Relaxed structures: Hf3Te

One point defect at a time was put into Hf3Te: Te vacancy; Hf-on-Te antisite; Hf vacancy (next to 10 Hf and 3 Te). The perfect cell has 32 atoms. Its lattice was held, and the atoms relaxed.

Hf3Te (P1), relaxed in r2SCAN:
32
Lattice="-5.6085 -5.6085 -2.7974 5.6085 -5.6085 -2.7974 0 0 11.1896" pbc="T T T"
Hf -0.196 -9.611 -4.313
Hf -1.15 -6.541 -3.048
Hf 2.108 -8.044 -2.875
Te -0.342 -8.84 -1.524
Te 3.232 -5.951 -1.273
Te -3.231 -5.267 -1.273
Hf -2.436 -7.716 0.078
Hf 2.435 -3.502 0.078
Hf -0.933 -4.459 0.25
Hf 0.933 -6.759 0.251
Hf -0.196 -9.611 1.281
Hf 0.196 -1.605 1.281
Hf 4.002 -5.804 1.517
Hf -4.003 -5.412 1.516
Hf -1.15 -6.541 2.547
Hf 1.15 -4.676 2.547
Hf 2.108 -8.044 2.72
Hf -2.107 -3.174 2.719
Te -0.342 -8.84 4.071
Te 0.341 -2.376 4.07
Te 3.232 -5.951 4.322
Te -3.231 -5.267 4.322
Hf -2.436 -7.716 5.673
Hf 2.435 -3.502 5.673
Hf 0.933 -6.759 5.845
Hf -0.933 -4.459 5.845
Hf 0.196 -1.605 6.875
Hf 4.002 -5.804 7.111
Hf -4.003 -5.412 7.111
Hf 1.15 -4.676 8.142
Hf -2.107 -3.174 8.314
Te 0.341 -2.376 9.665

Hf3Te (P1), relaxed in PBEsol:
32
Lattice="-5.5555 -5.5555 -2.7783 5.5555 -5.5555 -2.7783 0 0 11.1133" pbc="T T T"
Hf -0.186 -9.514 -4.289
Hf -1.143 -6.478 -3.024
Hf 2.104 -7.967 -2.862
Te -0.322 -8.755 -1.515
Te 3.2 -5.878 -1.263
Te -3.2 -5.233 -1.262
Hf -2.412 -7.66 0.084
Hf 2.411 -3.452 0.084
Hf 0.923 -6.699 0.246
Hf -0.923 -4.413 0.246
Hf -0.186 -9.514 1.268
Hf 0.186 -1.596 1.266
Hf 3.959 -5.741 1.511
Hf -3.959 -5.369 1.511
Hf -1.143 -6.478 2.532
Hf 1.142 -4.633 2.532
Hf 2.104 -7.967 2.695
Hf -2.104 -3.145 2.694
Te -0.322 -8.755 4.042
Te 0.322 -2.355 4.04
Te 3.2 -5.878 4.294
Te -3.2 -5.233 4.294
Hf -2.412 -7.66 5.641
Hf 2.411 -3.452 5.64
Hf 0.923 -6.699 5.803
Hf -0.923 -4.413 5.802
Hf 0.186 -1.596 6.823
Hf 3.959 -5.741 7.068
Hf -3.959 -5.369 7.068
Hf 1.142 -4.633 8.089
Hf -2.104 -3.145 8.251
Te 0.322 -2.355 9.597

A neutral Te vacancy in Hf3Te (P1), 32-atom cell, relaxed in r2SCAN:
31
Lattice="-5.6085 -5.6085 -2.7974 5.6085 -5.6085 -2.7974 0 0 11.1896" pbc="T T T"
Hf 0.354 -9.735 -4.279
Hf -1.249 -6.522 -3.036
Hf 2.11 -7.899 -2.748
Te -0.416 -8.824 -1.577
Te 3.357 -5.787 -1.27
Hf -2.491 -7.643 0.03
Hf 2.411 -3.473 0.082
Hf 0.944 -6.745 0.208
Hf -1.125 -4.48 0.225
Hf -0.246 -9.599 1.227
Hf -3.946 -5.257 1.321
Hf 0.339 -1.511 1.287
Hf 4.012 -5.792 1.563
Hf -1.169 -6.55 2.498
Hf 1.116 -4.652 2.543
Hf 2.09 -8.05 2.706
Hf -2.077 -3.135 2.767
Te -0.34 -8.875 4.07
Te 0.364 -2.332 4.101
Te 3.193 -5.991 4.34
Te -3.289 -5.309 4.257
Hf -2.445 -7.784 5.656
Hf 2.421 -3.516 5.679
Hf -0.996 -4.489 5.848
Hf 0.908 -6.785 5.866
Hf 0.153 -1.676 6.948
Hf 4.032 -5.841 7.095
Hf -3.971 -5.468 7.118
Hf 1.112 -4.704 8.145
Hf -2.219 -3.326 8.423
Te 0.294 -2.437 9.694

A neutral Te vacancy in Hf3Te (P1), 32-atom cell, relaxed in PBEsol:
31
Lattice="-5.5555 -5.5555 -2.7783 5.5555 -5.5555 -2.7783 0 0 11.1133" pbc="T T T"
Hf 0.335 -9.64 -4.25
Hf -1.253 -6.445 -2.996
Hf 2.113 -7.835 -2.74
Te -0.398 -8.733 -1.565
Te 3.324 -5.723 -1.263
Hf -2.464 -7.572 0.031
Hf 2.384 -3.429 0.093
Hf 0.939 -6.681 0.202
Hf -1.128 -4.455 0.207
Hf -0.232 -9.499 1.217
Hf -3.904 -5.217 1.322
Hf 0.339 -1.492 1.273
Hf 3.97 -5.733 1.549
Hf -1.153 -6.491 2.484
Hf 1.11 -4.606 2.528
Hf 2.091 -7.978 2.682
Hf -2.073 -3.113 2.739
Te -0.317 -8.785 4.043
Te 0.344 -2.31 4.07
Te -3.252 -5.282 4.227
Te 3.164 -5.915 4.31
Hf -2.417 -7.732 5.635
Hf 2.396 -3.461 5.648
Hf 0.899 -6.726 5.828
Hf -0.982 -4.444 5.801
Hf 0.15 -1.667 6.898
Hf 3.99 -5.772 7.051
Hf -3.935 -5.427 7.062
Hf 1.108 -4.663 8.092
Hf -2.217 -3.297 8.362
Te 0.269 -2.421 9.631

A neutral Hf-on-Te antisite in Hf3Te (P1), 32-atom cell, relaxed in r2SCAN:
32
Lattice="-5.6085 -5.6085 -2.7974 5.6085 -5.6085 -2.7974 0 0 11.1896" pbc="T T T"
Hf -0.003 -9.661 -4.287
Hf -1.085 -6.655 -3.148
Hf 2.157 -8.038 -2.86
Te -0.341 -8.855 -1.517
Te 3.226 -5.844 -1.285
Hf -3.038 -5.39 -1.304
Hf -2.476 -7.85 0.128
Hf 2.422 -3.398 0.115
Hf 0.923 -6.741 0.229
Hf -0.914 -4.33 0.3
Hf -0.194 -9.618 1.281
Hf -4.017 -5.411 1.397
Hf 0.254 -1.532 1.351
Hf 3.967 -5.8 1.509
Hf -1.167 -6.55 2.526
Hf 1.106 -4.7 2.565
Hf 2.091 -8.037 2.722
Hf -2.16 -3.139 2.762
Te -0.352 -8.853 4.063
Te 0.285 -2.404 4.115
Te 3.216 -5.936 4.307
Te -3.247 -5.306 4.28
Hf -2.445 -7.761 5.642
Hf 2.403 -3.512 5.689
Hf 0.938 -6.748 5.819
Hf -0.959 -4.471 5.826
Hf 0.158 -1.611 6.903
Hf 3.966 -5.801 7.087
Hf -3.991 -5.385 7.112
Hf 1.097 -4.649 8.155
Hf -2.155 -3.158 8.347
Te 0.332 -2.323 9.685

A neutral Hf-on-Te antisite in Hf3Te (P1), 32-atom cell, relaxed in PBEsol:
32
Lattice="-5.5555 -5.5555 -2.7783 5.5555 -5.5555 -2.7783 0 0 11.1133" pbc="T T T"
Hf 0.003 -9.566 -4.262
Hf -1.081 -6.575 -3.125
Hf 2.15 -7.96 -2.847
Te -0.328 -8.764 -1.51
Te 3.19 -5.77 -1.277
Hf -3.017 -5.358 -1.3
Hf -2.451 -7.785 0.135
Hf 2.399 -3.347 0.122
Hf 0.916 -6.68 0.225
Hf -0.919 -4.309 0.3
Hf -0.173 -9.518 1.267
Hf 0.232 -1.523 1.337
Hf -3.965 -5.359 1.395
Hf 3.924 -5.734 1.492
Hf -1.147 -6.497 2.516
Hf 1.092 -4.649 2.552
Hf 2.098 -7.961 2.702
Hf -2.16 -3.113 2.739
Te -0.319 -8.771 4.038
Te 0.265 -2.372 4.088
Te 3.186 -5.851 4.275
Te -3.208 -5.285 4.25
Hf -2.419 -7.718 5.615
Hf 2.38 -3.449 5.656
Hf 0.93 -6.684 5.777
Hf -0.949 -4.426 5.779
Hf 0.148 -1.603 6.861
Hf 3.925 -5.734 7.045
Hf -3.942 -5.363 7.059
Hf 1.091 -4.603 8.1
Hf -2.152 -3.137 8.275
Te 0.3 -2.313 9.626

A neutral Hf vacancy (next to 10 Hf and 3 Te) in Hf3Te (P1), 32-atom cell, relaxed in r2SCAN:
31
Lattice="-5.6085 -5.6085 -2.7974 5.6085 -5.6085 -2.7974 0 0 11.1896" pbc="T T T"
Hf -0.12 -9.65 -4.308
Hf -1.049 -6.584 -3.078
Hf 2.128 -8.049 -2.831
Te -0.369 -8.896 -1.525
Te -3.211 -5.507 -1.35
Te 3.234 -5.911 -1.315
Hf -2.427 -7.89 0.141
Hf 2.431 -3.484 0.093
Hf 0.955 -6.775 0.237
Hf -0.98 -4.43 0.202
Hf 0.077 -9.546 1.306
Hf -4.005 -5.392 1.416
Hf 0.11 -1.687 1.366
Hf 4.033 -5.898 1.493
Hf 0.98 -4.633 2.433
Hf -1.116 -6.576 2.486
Hf -2.14 -3.22 2.809
Hf 2.173 -7.799 2.906
Te -0.347 -8.825 4.063
Te -3.218 -5.589 4.191
Te 0.49 -2.444 4.228
Te 3.092 -5.174 4.262
Hf -2.392 -7.799 5.738
Hf 1.029 -6.802 5.841
Hf -1.078 -4.435 5.854
Hf -0.176 -1.489 6.919
Hf 3.965 -5.857 6.969
Hf -3.975 -5.334 7.034
Hf 1.125 -4.692 8.183
Hf -2.064 -3.298 8.429
Te 0.411 -2.324 9.645

A neutral Hf vacancy (next to 10 Hf and 3 Te) in Hf3Te (P1), 32-atom cell, relaxed in PBEsol:
31
Lattice="-5.5555 -5.5555 -2.7783 5.5555 -5.5555 -2.7783 0 0 11.1133" pbc="T T T"
Hf -0.119 -9.554 -4.29
Hf -1.046 -6.524 -3.057
Hf 2.122 -7.975 -2.824
Te -0.347 -8.81 -1.518
Te 3.204 -5.846 -1.304
Te -3.181 -5.456 -1.337
Hf -2.405 -7.83 0.141
Hf 2.405 -3.443 0.098
Hf 0.939 -6.712 0.226
Hf -0.97 -4.391 0.197
Hf 0.069 -9.448 1.289
Hf -3.953 -5.345 1.414
Hf 0.112 -1.682 1.356
Hf 3.989 -5.833 1.495
Hf 0.967 -4.595 2.424
Hf -1.12 -6.52 2.471
Hf -2.129 -3.176 2.79
Hf 2.17 -7.739 2.878
Te -0.328 -8.746 4.03
Te -3.185 -5.516 4.175
Te 3.057 -5.125 4.249
Te 0.484 -2.424 4.204
Hf -2.376 -7.738 5.697
Hf 1.012 -6.731 5.791
Hf -1.051 -4.394 5.811
Hf 3.917 -5.788 6.929
Hf -0.159 -1.478 6.873
Hf -3.929 -5.302 6.996
Hf 1.118 -4.644 8.117
Hf -2.062 -3.257 8.359
Te 0.384 -2.309 9.586
